Triclinic Rb2NbVO2I8 from first principles

Rb2NbVO2I8 was derived from RbVOBr4 (C2) by replacing Br by I, then replacing 50% of the V by Nb in an ordered pattern.

VASP relaxed the cell in r2SCAN+D3(BJ), with PBE PAW potentials (O, V_sv, Rb_sv, Nb_sv, I), a 520 eV cutoff, Gaussian smearing of 0.1 eV. A copy was also relaxed with rev-vdW-DF2 (VASP).

Computing times, on virtual CPUs of a shared Intel Xeon server
Method | k-points | One run
r2SCAN+D3(BJ) (VASP) | 5×5×4 | not given
rev-vdW-DF2 (VASP) | 5×5×4 | not given
SCAN+rVV10 (VASP) | 5×5×4 | not given
HSE06+D3(BJ) (VASP) | 3×3×2 | not given
PBEsol+DMFT (w2dynamics) | 6×4×4 | 28 min on 16 CPUs
One run is the wall time to compute the 14-atom cell from scratch, at fixed geometry with those k-points, plus any analysis of its bands, orbitals and charges, which differs between methods. DMFT's k-points and times are for primitive cells, which can have fewer atoms, and one run covers its bands and all the iterations of its loop.

r2SCAN+D3(BJ) tends to overstate a metal's moments. The formation energy's elemental references include the I2 molecule. The density of states is a broadened average over interpolated bands, and can be 20% or more from the value at the Fermi level itself. The spins were started parallel, and another order may lie lower.

The crystal is triclinic (P-1). Its primitive cell in extended XYZ format, in Å:
14
Lattice="0.0156 -7.5165 0.0034 7.4237 -1.8948 0.0632 -2.6568 3.76 8.2527" pbc="T T T"
O -1.324 -0.041 4.129
O 6.107 -5.611 4.191
Nb -1.328 1.88 4.126
V -1.321 -1.879 4.128
I 1.175 -5.629 2.868
I 1.131 -1.874 2.858
I 3.608 -0.023 5.451
I 3.651 -3.778 5.461
I 0.044 1.883 6.586
I 0.023 -1.876 6.575
I 4.738 -7.535 1.734
I 4.76 -3.776 1.745
Rb 0 0 0
Rb 0.008 -3.759 0.002

Property | r2SCAN+D3(BJ) | rev-vdW-DF2
Formation energy (eV/atom) | −1.447 | −1.393
Spin moment per atom (μB) | 0.05 | 0.04
Volume per atom (Å³) | 32.97 | 32.19
Density of states within 0.4 eV of E_F (states/eV per atom) | 0.38 | 0.35

It has no band gap in r2SCAN+D3(BJ), and the states at the Fermi level are mainly I p. Dynamical mean-field theory (PBEsol+DMFT in w2dynamics; U = 3.1 eV and J = 0.48 eV on Nb d; U = 5.8 eV and J = 0.64 eV on V d; a static U of 3 eV on I p and 8 eV on O p) describes the paramagnet at 600 K. Such results depend on U and J, and some true Mott insulators stay metals. The paramagnet is a metal whose quasiparticles are damped, so its mass enhancement is rough. It has a mass enhancement of 2.4 and unscreened d moments of up to 1.3 μB.

Its r2SCAN+D3(BJ) energy of mixing from RbVOI4 and RbNbOI4 in the C2/m structure is +13 meV/atom.